Monoclinic BiTaSe4 from first principles

BiTaSe4 was modelled from BiTaTe4 (P2/m; itself made from VSe2 by substitution) by replacing Te by Se.

How was it computed?
The geometry is from PBE+D3(BJ) (VASP, 450 eV cutoff) under symmetry constraints.

Computing times, on virtual CPUs of a shared server
Method | k-points | One run
PBE+D3(BJ) (VASP) | 5×10×6 | 3.3 min on 1 CPU
One run is the wall time to compute the 6-atom cell from scratch, at fixed geometry with those k-points, plus any analysis of its bands, orbitals and charges, which differs between methods.

The density of states is a broadened average over interpolated bands, and can be 20% or more from the value at the Fermi level itself.

Where are the atoms?
Monoclinic, P2/m (No. 10), with a = 5.829 Å, b = 3.733 Å, c = 6.967 Å, β = 92.5°
Se 2m (0.262, 0, 0.360), 2n (0.723, 1/2, 0.202)
Ta 1f (0, 1/2, 1/2)
Bi 1a (0, 0, 0)

What does the calculation predict?
Formation energy (eV/atom): PBE+D3(BJ) gives −0.496
Volume per atom (Å³): PBE+D3(BJ) gives 25.24
Density of states at E_F (states/eV per atom): PBE+D3(BJ) gives 0.18

It has no band gap in PBE+D3(BJ), and the states at the Fermi level are mainly Se p and Ta d.